Relaxed structures: Mg4NiCu2

In Mg4NiCu2, one Ni atom in 4 was replaced by Fe, Zn or Au. All runs used one cell of 28 atoms, in which the atoms and the lattice relaxed.

Mg4NiCu2 (R-3m), relaxed in PBEsol:
{"group": "R-3m", "cell": {"a": 4.35, "c": 21.008}, "sites": [["Cu", "6c", 0, 0, 0.2571], ["Mg", "6c", 0, 0, 0.1271], ["Mg", "6c", 0, 0, 0.3789], ["Ni", "3a", 0, 0, 0]]}

Mg4NiCu2 (R-3m), relaxed in r2SCAN+rVV10:
{"group": "R-3m", "cell": {"a": 4.345, "c": 21.073}, "sites": [["Cu", "6c", 0, 0, 0.257], ["Mg", "6c", 0, 0, 0.1269], ["Mg", "6c", 0, 0, 0.3784], ["Ni", "3a", 0, 0, 0]]}

Mg4NiCu2 (R-3m), relaxed in HSE06:
{"group": "R-3m", "cell": {"a": 4.394, "c": 21.298}, "sites": [["Cu", "6c", 0, 0, 0.2565], ["Mg", "6c", 0, 0, 0.1264], ["Mg", "6c", 0, 0, 0.3777], ["Ni", "3a", 0, 0, 0]]}

Fe substituting for Ni in Mg4NiCu2 (R-3m), 1 in 4, spin-polarized, relaxed in r2SCAN:
{"group": "R-3m", "cell": {"a": 8.765, "c": 21.126}, "sites": [["Cu", "6c", 0, 0, 0.2562], ["Cu", "18h", 0.0059, 0.503, 0.7413], ["Fe", "3a", 0, 0, 0], ["Mg", "6c", 0, 0, 0.1305], ["Mg", "6c", 0, 0, 0.3784], ["Mg", "18h", 0.0054, 0.5027, 0.1267], ["Mg", "18h", 0.0089, 0.5045, 0.3806], ["Ni", "9e", 0, 0.5, 0]]}

Fe substituting for Ni in Mg4NiCu2 (R-3m), 1 in 4, spin-polarized, relaxed in PBEsol:
{"group": "R-3m", "cell": {"a": 8.721, "c": 20.997}, "sites": [["Cu", "6c", 0, 0, 0.2568], ["Cu", "18h", 0.0046, 0.5023, 0.7416], ["Fe", "3a", 0, 0, 0], ["Mg", "6c", 0, 0, 0.129], ["Mg", "6c", 0, 0, 0.3793], ["Mg", "18h", 0.0038, 0.5019, 0.1271], ["Mg", "18h", 0.0046, 0.5023, 0.3803], ["Ni", "9e", 0, 0.5, 0]]}

Fe substituting for Ni in Mg4NiCu2 (R-3m), 1 in 4, spin-polarized, relaxed in r2SCAN+rVV10:
{"group": "R-3m", "cell": {"a": 8.738, "c": 21.039}, "sites": [["Cu", "6c", 0, 0, 0.2565], ["Cu", "18h", 0.0058, 0.5029, 0.741], ["Fe", "3a", 0, 0, 0], ["Mg", "6c", 0, 0, 0.1306], ["Mg", "6c", 0, 0, 0.3788], ["Mg", "18h", 0.0055, 0.5027, 0.1269], ["Mg", "18h", 0.0088, 0.5044, 0.381], ["Ni", "9e", 0, 0.5, 0]]}

Zn substituting for Ni in Mg4NiCu2 (R-3m), 1 in 4, relaxed in r2SCAN:
{"group": "R-3m", "cell": {"a": 8.777, "c": 21.148}, "sites": [["Cu", "6c", 0, 0, 0.256], ["Cu", "18h", 0.0009, 0.5005, 0.2573], ["Mg", "6c", 0, 0, 0.1297], ["Mg", "6c", 0, 0, 0.3774], ["Mg", "18h", 0.0019, 0.501, 0.1266], ["Mg", "18h", 0.0074, 0.5037, 0.3799], ["Ni", "9e", 0, 0.5, 0], ["Zn", "3a", 0, 0, 0]]}

Zn substituting for Ni in Mg4NiCu2 (R-3m), 1 in 4, relaxed in PBEsol:
{"group": "R-3m", "cell": {"a": 8.757, "c": 21.025}, "sites": [["Cu", "6c", 0, 0, 0.2563], ["Cu", "18h", 0.0008, 0.5004, 0.2577], ["Mg", "6c", 0, 0, 0.1301], ["Mg", "6c", 0, 0, 0.3781], ["Mg", "18h", 0.002, 0.501, 0.127], ["Mg", "18h", 0.0072, 0.5036, 0.3808], ["Ni", "9e", 0, 0.5, 0], ["Zn", "3a", 0, 0, 0]]}

Zn substituting for Ni in Mg4NiCu2 (R-3m), 1 in 4, relaxed in r2SCAN+rVV10:
{"group": "R-3m", "cell": {"a": 8.752, "c": 21.059}, "sites": [["Cu", "6c", 0, 0, 0.2562], ["Cu", "18h", 0.0009, 0.5005, 0.2576], ["Mg", "6c", 0, 0, 0.1299], ["Mg", "6c", 0, 0, 0.3778], ["Mg", "18h", 0.002, 0.501, 0.1268], ["Mg", "18h", 0.0072, 0.5036, 0.3804], ["Ni", "9e", 0, 0.5, 0], ["Zn", "3a", 0, 0, 0]]}

Zn substituting for Ni in Mg4NiCu2 (R-3m), 1 in 4, relaxed in HSE06:
{"group": "R-3m", "cell": {"a": 8.851, "c": 21.339}, "sites": [["Cu", "6c", 0, 0, 0.2557], ["Cu", "18h", 0.0001, 0.5001, 0.2573], ["Mg", "6c", 0, 0, 0.13], ["Mg", "6c", 0, 0, 0.3769], ["Mg", "18h", 0.0023, 0.5012, 0.1262], ["Mg", "18h", 0.009, 0.5045, 0.3796], ["Ni", "9e", 0, 0.5, 0], ["Zn", "3a", 0, 0, 0]]}

Au substituting for Ni in Mg4NiCu2 (R-3m), 1 in 4, relaxed in r2SCAN:
{"group": "R-3m", "cell": {"a": 8.781, "c": 21.192}, "sites": [["Au", "3a", 0, 0, 0], ["Cu", "6c", 0, 0, 0.2558], ["Cu", "18h", 0.0029, 0.5015, 0.2567], ["Mg", "6c", 0, 0, 0.1298], ["Mg", "6c", 0, 0, 0.3772], ["Mg", "18h", 0.0022, 0.5011, 0.1266], ["Mg", "18h", 0.0068, 0.5034, 0.3795], ["Ni", "9e", 0, 0.5, 0]]}

Au substituting for Ni in Mg4NiCu2 (R-3m), 1 in 4, relaxed in PBEsol:
{"group": "R-3m", "cell": {"a": 8.762, "c": 21.056}, "sites": [["Au", "3a", 0, 0, 0], ["Cu", "6c", 0, 0, 0.2563], ["Cu", "18h", 0.0024, 0.5012, 0.2572], ["Mg", "6c", 0, 0, 0.1302], ["Mg", "6c", 0, 0, 0.378], ["Mg", "18h", 0.0024, 0.5012, 0.127], ["Mg", "18h", 0.0068, 0.5034, 0.3804], ["Ni", "9e", 0, 0.5, 0]]}

Au substituting for Ni in Mg4NiCu2 (R-3m), 1 in 4, relaxed in r2SCAN+rVV10:
{"group": "R-3m", "cell": {"a": 8.754, "c": 21.104}, "sites": [["Au", "3a", 0, 0, 0], ["Cu", "6c", 0, 0, 0.2561], ["Cu", "18h", 0.0028, 0.5014, 0.257], ["Mg", "6c", 0, 0, 0.13], ["Mg", "6c", 0, 0, 0.3776], ["Mg", "18h", 0.0022, 0.5011, 0.1268], ["Mg", "18h", 0.0068, 0.5034, 0.3799], ["Ni", "9e", 0, 0.5, 0]]}

Au substituting for Ni in Mg4NiCu2 (R-3m), 1 in 4, relaxed in HSE06:
{"group": "R-3m", "cell": {"a": 8.854, "c": 21.34}, "sites": [["Au", "3a", 0, 0, 0], ["Cu", "6c", 0, 0, 0.2557], ["Cu", "18h", 0.002, 0.501, 0.2567], ["Mg", "6c", 0, 0, 0.1298], ["Mg", "6c", 0, 0, 0.3769], ["Mg", "18h", 0.0024, 0.5012, 0.1262], ["Mg", "18h", 0.0075, 0.5038, 0.3791], ["Ni", "9e", 0, 0.5, 0]]}
